Crystal record: Ta3MoSiP3 (Amm2)

This crystal was derived from Ta3MoAsP3 (Amm2; itself made from TaP by substitution) by replacing As by Si.

The geometry is from r2SCAN (our DFT code, 500 eV cutoff) under symmetry constraints. Values from PBEsol (our DFT code) follow a separate relaxation.

Computing times, on virtual CPUs of a shared AMD EPYC server
Method | k-points | One run
r2SCAN (our DFT code) | 12×7×7 | 2.1 min on 1 CPU
PBEsol (our DFT code) | 12×7×7 | 68 s on 1 CPU
r2SCAN-L (VASP) | 12×7×7 | not given
r2SCAN+D3(BJ)-ATM (our DFT code) | 12×7×7 | 73 s on 1 CPU
HSE06 (our DFT code) | 10×6×6 | 2.5 min on 6 CPUs
PBEsol+DMFT (w2dynamics) | 10×6×6 | not given
One run is the wall time to compute the 8-atom cell from scratch, at fixed geometry with those k-points, plus any analysis of its bands, orbitals and charges, which differs between methods. DMFT's k-points and times are for primitive cells, which can have fewer atoms, and one run covers its bands and all the iterations of its loop.

The formation energy's elemental references include orthorhombic P. The resistivity is only the part that phonons cause in a perfect, ordered crystal, by the Boltzmann equation with harmonic phonons and no thermal expansion. In tests, half of 74 compounds measured 1.1 to 2 times r2SCAN's value, or 1.2 to 2.1 times PBEsol's, in part from their defects. A quarter measured more, carbides often several times as much, and a few about a third less than was computed. Spin-orbit coupling is left out, and can matter with Ta: in tests with Ta, W, Re, Ir and Pt, leaving it out put the resistivity 4 to 36% low. The mean over directions is the inverse of the mean conductivity, and is near a polycrystal's value.

The crystal is orthorhombic (Amm2). Its primitive cell in extended XYZ format, in Å:
8
Lattice="3.3198 0 0 0 3.2964 5.7163 0 -3.2964 5.7163" pbc="T T T"
P 1.66 1.622 2.841
P 1.66 0 5.712
P 1.66 -1.622 2.841
Si 1.66 0 0.057
Mo 0 0 1.928
Ta 0 -1.628 4.741
Ta 0 0 7.626
Ta 0 1.628 4.741

Formation energy (eV/atom): r2SCAN gives −0.752, PBEsol gives −0.785
Volume per atom (Å³): r2SCAN gives 15.64, PBEsol gives 15.32
Resistivity from phonons at 300 K (mean over directions), in μΩ cm: r2SCAN gives 32.9, PBEsol gives 26.3
Bulk modulus (GPa): PBEsol gives 209

It has no band gap in r2SCAN, and the states at the Fermi level are mainly Ta d and Mo d. It has none in HSE06 either. Dynamical mean-field theory (PBEsol+DMFT in w2dynamics; U = 3.2 eV and J = 0.53 eV on Mo d; a static U of 2 eV on P p) describes the paramagnet at 600 K. Such results depend on U and J, and some true Mott insulators stay metals. The paramagnet is a Fermi liquid. It has a mass enhancement of 1.0 and no large unscreened d moment.

At 0 K, r2SCAN finds no imaginary vibration in a supercell of 128 atoms.